Relaxed structures: In7P2As3Sb2

In In7P2As3Sb2, every In atom was replaced by Al or Ga. Each began in the structure of In7P2As3Sb2, and the atoms and the lattice relaxed within its symmetry.

Al7P2As3Sb2 (R3m), relaxed in PBEsol (VASP):
{"group": "R3m", "cell": {"a": 4.068, "c": 70.025}, "sites": [["Al", "3a", 0, 0, 0.0003], ["Al", "3a", 0, 0, 0.1463], ["Al", "3a", 0, 0, 0.2805], ["Al", "3a", 0, 0, 0.4332], ["Al", "3a", 0, 0, 0.57], ["Al", "3a", 0, 0, 0.7134], ["Al", "3a", 0, 0, 0.8568], ["As", "3a", 0, 0, 0.0354], ["As", "3a", 0, 0, 0.4682], ["As", "3a", 0, 0, 0.892], ["P", "3a", 0, 0, 0.1802], ["P", "3a", 0, 0, 0.6039], ["Sb", "3a", 0, 0, 0.3184], ["Sb", "3a", 0, 0, 0.7513]]}

Ga7P2As3Sb2 (R3m), relaxed in PBEsol (VASP):
{"group": "R3m", "cell": {"a": 4.051, "c": 69.58}, "sites": [["As", "3a", 0, 0, 0.108], ["As", "3a", 0, 0, 0.532], ["As", "3a", 0, 0, 0.9647], ["Ga", "3a", 0, 0, 0.1432], ["Ga", "3a", 0, 0, 0.2865], ["Ga", "3a", 0, 0, 0.4299], ["Ga", "3a", 0, 0, 0.567], ["Ga", "3a", 0, 0, 0.7193], ["Ga", "3a", 0, 0, 0.8539], ["Ga", "3a", 0, 0, 0.9998], ["P", "3a", 0, 0, 0.3959], ["P", "3a", 0, 0, 0.8199], ["Sb", "3a", 0, 0, 0.2486], ["Sb", "3a", 0, 0, 0.6812]]}

Ga7P2As3Sb2 (R3m), held on the lattice of In7P2As3Sb2, relaxed in r2SCAN (VASP):
{"group": "R3m", "cell": {"a": 4.368, "c": 75.109}, "sites": [["As", "3a", 0, 0, 0.0351], ["As", "3a", 0, 0, 0.4678], ["As", "3a", 0, 0, 0.8919], ["Ga", "3a", 0, 0, 0.1462], ["Ga", "3a", 0, 0, 0.2809], ["Ga", "3a", 0, 0, 0.433], ["Ga", "3a", 0, 0, 0.5701], ["Ga", "3a", 0, 0, 0.7134], ["Ga", "3a", 0, 0, 0.857], ["Ga", "3a", 0, 0, 0], ["P", "3a", 0, 0, 0.1795], ["P", "3a", 0, 0, 0.6036], ["Sb", "3a", 0, 0, 0.3196], ["Sb", "3a", 0, 0, 0.7522]]}

Ga7P2As3Sb2 (R3m), held on the lattice of In7P2As3Sb2, relaxed in PBEsol (VASP):
{"group": "R3m", "cell": {"a": 4.349, "c": 74.79}, "sites": [["As", "3a", 0, 0, 0.108], ["As", "3a", 0, 0, 0.5322], ["As", "3a", 0, 0, 0.9649], ["Ga", "3a", 0, 0, 0.1431], ["Ga", "3a", 0, 0, 0.2866], ["Ga", "3a", 0, 0, 0.4299], ["Ga", "3a", 0, 0, 0.567], ["Ga", "3a", 0, 0, 0.7192], ["Ga", "3a", 0, 0, 0.8538], ["Ga", "3a", 0, 0, 0], ["P", "3a", 0, 0, 0.3964], ["P", "3a", 0, 0, 0.8204], ["Sb", "3a", 0, 0, 0.2479], ["Sb", "3a", 0, 0, 0.6805]]}
